Relaxed structures: USi2

Films of USi2 with (11-20) faces were cut to different thicknesses. Each has the bulk's composition, and bare surfaces. The in-plane lattice was held at the bulk's, and all atoms relaxed.

The (11-20) surface of USi2 (P6/mmm), 4.0 Å film, spin-polarized, relaxed in PBEsol:
6
Lattice="3.7558 0 0 0 6.926 0 0 0 14.9994" pbc="T T F"
Si 1.878 1.256 6.419
Si 1.878 5.67 6.419
U 0 3.463 6.73
U 0 0 8.269
Si 1.878 2.207 8.581
Si 1.878 4.719 8.581

The (11-20) surface of USi2 (P6/mmm), 6.0 Å film, spin-polarized, relaxed in PBEsol:
9
Lattice="3.7558 0 0 0 6.926 0 0 0 16.9988" pbc="T T F"
Si 1.878 1.22 6.432
Si 1.878 5.707 6.432
U 0 3.463 6.679
U 0 0 8.499
Si 1.878 2.256 8.499
Si 1.878 4.67 8.499
U 0 3.463 10.319
Si 1.878 1.22 10.567
Si 1.878 5.707 10.567

The (11-20) surface of USi2 (P6/mmm), 8.0 Å film, spin-polarized, relaxed in PBEsol:
12
Lattice="3.7558 0 0 0 6.926 0 0 0 18.9982" pbc="T T F"
Si 1.878 1.215 6.45
Si 1.878 5.711 6.45
U 0 3.463 6.68
U 0 0 8.497
Si 1.878 2.295 8.501
Si 1.878 4.631 8.501
Si 1.878 1.168 10.497
U 0 3.463 10.501
Si 1.878 5.758 10.497
U 0 0 12.318
Si 1.878 2.248 12.549
Si 1.878 4.678 12.549

The (11-20) surface of USi2 (P6/mmm), 10.0 Å film, spin-polarized, relaxed in PBEsol:
15
Lattice="3.7558 0 0 0 6.926 0 0 0 20.9976" pbc="T T F"
Si 1.878 1.214 6.453
Si 1.878 5.712 6.453
U 0 3.463 6.681
U 0 0 8.497
Si 1.878 2.29 8.505
Si 1.878 4.636 8.505
Si 1.878 1.143 10.499
U 0 3.463 10.499
Si 1.878 5.783 10.499
U 0 0 12.5
Si 1.878 2.29 12.493
Si 1.878 4.636 12.493
U 0 3.463 14.316
Si 1.878 1.214 14.544
Si 1.878 5.712 14.544
